Relaxed structures: Ga4SeS3

One point defect at a time was put into Ga4SeS3: Se-on-S antisite (site 1 of 3); S-on-Se antisite. The perfect cell has 32 atoms. Its lattice was held, and the atoms relaxed.

Ga4SeS3 (P3m1), relaxed in PBE+D3(BJ) (GPAW):
{"group": "P3m1", "cell": {"a": 3.649, "c": 15.578}, "sites": [["Ga", "1b", "1/3", "2/3", 0.1736], ["Ga", "1b", "1/3", "2/3", 0.3313], ["Ga", "1c", "2/3", "1/3", 0.6664], ["Ga", "1c", "2/3", "1/3", 0.8237], ["S", "1b", "1/3", "2/3", 0.597], ["S", "1c", "2/3", "1/3", 0.1041], ["S", "1c", "2/3", "1/3", 0.4003], ["Se", "1b", "1/3", "2/3", 0.9036]]}

A neutral Se-on-S antisite (site 1 of 3) in Ga4SeS3 (P3m1), 32-atom cell, relaxed in PBE+D3(BJ) (GPAW):
{"group": "P3m1", "cell": {"a": 7.299, "c": 15.578}, "sites": [["Ga", "1b", "1/3", "2/3", 0.6674], ["Ga", "1b", "1/3", "2/3", 0.8246], ["Ga", "1c", "2/3", "1/3", 0.1725], ["Ga", "1c", "2/3", "1/3", 0.3301], ["Ga", "3d", 0.1648, 0.3297, 0.3296], ["Ga", "3d", 0.1662, 0.3325, 0.1722], ["Ga", "3d", 0.3338, 0.1669, 0.8244], ["Ga", "3d", 0.334, 0.167, 0.6672], ["S", "1b", "1/3", "2/3", 0.1034], ["S", "1c", "2/3", "1/3", 0.5972], ["S", "3d", 0.1665, 0.333, 0.5981], ["S", "3d", 0.3331, 0.1665, 0.3991], ["S", "3d", 0.3338, 0.1669, 0.1026], ["Se", "1b", "1/3", "2/3", 0.4085], ["Se", "1c", "2/3", "1/3", 0.9045], ["Se", "3d", 0.1666, 0.3332, 0.9042]]}

A neutral S-on-Se antisite in Ga4SeS3 (P3m1), 32-atom cell, relaxed in PBE+D3(BJ) (GPAW):
{"group": "P3m1", "cell": {"a": 7.299, "c": 15.578}, "sites": [["Ga", "1a", 0, 0, 0.173], ["Ga", "1a", 0, 0, 0.3308], ["Ga", "1c", "2/3", "1/3", 0.667], ["Ga", "1c", "2/3", "1/3", 0.8243], ["Ga", "3d", 0.0003, 0.5001, 0.3309], ["Ga", "3d", 0.0004, 0.5002, 0.1732], ["Ga", "3d", 0.1649, 0.3298, 0.825], ["Ga", "3d", 0.1663, 0.3327, 0.6674], ["S", "1a", 0, 0, 0.5975], ["S", "1a", 0, 0, 0.8949], ["S", "1c", "2/3", "1/3", 0.1041], ["S", "1c", "2/3", "1/3", 0.3999], ["S", "3d", 0.0004, 0.5002, 0.5981], ["S", "3d", 0.1666, 0.3331, 0.1035], ["S", "3d", 0.1666, 0.3332, 0.4001], ["Se", "3d", 0.5002, 0.0004, 0.9045]]}
